Relaxed structures: Rb2MnS2

The amount of Ba in Rb2MnS2 was varied, by putting it in place of one Rb atom in cells of 20 and 10 atoms. In each cell the atoms and the lattice relaxed.

Ba substituting for Rb in Rb2MnS2 (Ibam), 12.5% Ba, spin-polarized, relaxed in PBE (GPAW):
20
Lattice="-6.6252 -3.145 3.505 -6.658 3.1678 -3.5459 -0.0111 -6.3305 -7.0667" pbc="T T T"
S -7.912 -3.144 -8.465
Mn -6.771 -4.82 -7.057
Mn -6.698 -1.535 -7.061
S -5.295 -3.194 -5.924
Ba -11.463 -6.337 -5.782
S -8.189 -6.331 -5.833
S -11.909 -3.194 -4.897
Rb -4.599 -6.265 -4.764
Rb -8.573 -3.123 -4.675
Rb -4.617 -0.053 -4.745
Rb -8.516 -6.28 -2.425
Rb -4.679 -3.135 -2.45
Rb -8.64 -0.02 -2.411
S -1.316 -3.156 -2.22
S -5.341 0.068 -1.361
S -7.869 -3.161 -1.329
Rb -2.01 -0.043 -1.183
Mn -6.56 -4.718 0.016
Mn -6.638 -1.528 0.019
S -5.35 -3.11 1.472

Ba substituting for Rb in Rb2MnS2 (Ibam), 25% Ba, spin-polarized, relaxed in PBE (GPAW):
10
Lattice="0 6.2188 0 0.0238 0 6.9275 6.7328 3.1094 3.488" pbc="T T T"
Ba 1.841 6.219 1.294
S 1.402 3.109 2.122
Rb 4.808 6.219 4.597
S 1.346 6.219 4.808
S 5.572 3.109 5.602
Rb 2.243 3.109 5.674
Mn 6.705 4.784 7.032
Mn 6.705 7.654 7.032
S 5.13 6.219 8.158
Rb 4.765 3.109 9.246
